Crystal record: ZnMn2TiO6 (R3)

This crystal was built from CoMn2TiO6 (R3) by replacing Co by Zn.

Method
Structure relaxed by PBEsol in our DFT code. Relaxed separately: the hybrid HSE06 (our DFT code) and the machine-learned potential PET-OMat-S.

Computing times, on virtual CPUs of a shared AMD EPYC server
Method | k-points | One run
PBEsol (our DFT code) | 8×8×8 | 2.1 min on 1 CPU
r2SCAN (our DFT code) | 8×8×8 | 1.8 min on 1 CPU
OFR2 (VASP) | 8×8×8 | not given
HSE06 (our DFT code) | 8×8×8 | 2.4 min on 12 CPUs
r2SCANh (VASP) | 3×3×3 | not given
r2SCANh (our DFT code) | 3×3×3 | 1.7 min on 1 CPU
HSE06 (VASP) | 5×5×5 | not given
PET-OMat-S | n/a | under 1 s on 1 CPU
One run is the wall time to compute the 10-atom cell from scratch, at fixed geometry with those k-points, plus any analysis of its bands, orbitals and charges, which differs between methods. Semilocal runs correct the energies, forces and stresses of r2SCANh (VASP) and r2SCANh (our DFT code) for a coarse k-mesh, and a single run's time leaves them out.

The formation energy's elemental references include antiferromagnetic fcc Mn. Bulk ZnMn2TiO6 was computed with one antiparallel order, which can lower its symmetry. At its relaxed geometry under PBEsol, the parallel order ends about 110 meV per magnetic atom higher, and no other order was tried.

Structure
data_ZnMn2TiO6
_symmetry_space_group_name_H-M 'R3'
_symmetry_Int_Tables_number 146
_cell_length_a 4.978
_cell_length_b 4.978
_cell_length_c 13.819
_cell_angle_alpha 90
_cell_angle_beta 90
_cell_angle_gamma 120
loop_
_atom_site_label
_atom_site_fract_x
_atom_site_fract_y
_atom_site_fract_z
O1 0.0063 0.3077 0.1183
O2 0.3022 0.3445 0.2749
Ti1 0 0 0.5101
Mn1 0 0 0.2063
Mn2 0 0 0.716
Zn1 0 0 0.9937

Properties
Property | Method and value
Band gap (eV) | PBEsol gives 0.47, HSE06 gives 2.63
Formation energy (eV/atom) | PBEsol gives −2.058, HSE06 gives −2.168
Spin moment per atom (μB) | PBEsol gives 0.20, HSE06 gives 0.20
Volume per atom (Å³) | PBEsol gives 9.89, HSE06 gives 10.27, PET-OMat-S gives 10.78
Bulk modulus (GPa) | PBEsol gives 176, PET-OMat-S gives 139

In PBEsol the valence edge is mainly Mn d and O p; the conduction edge is mainly Mn d. PBEsol+DMFT in the program w2dynamics has no result, as it moved more charge than its fixed density allows.

Stability
At 0 K, PBEsol finds no imaginary vibration at the zone centre.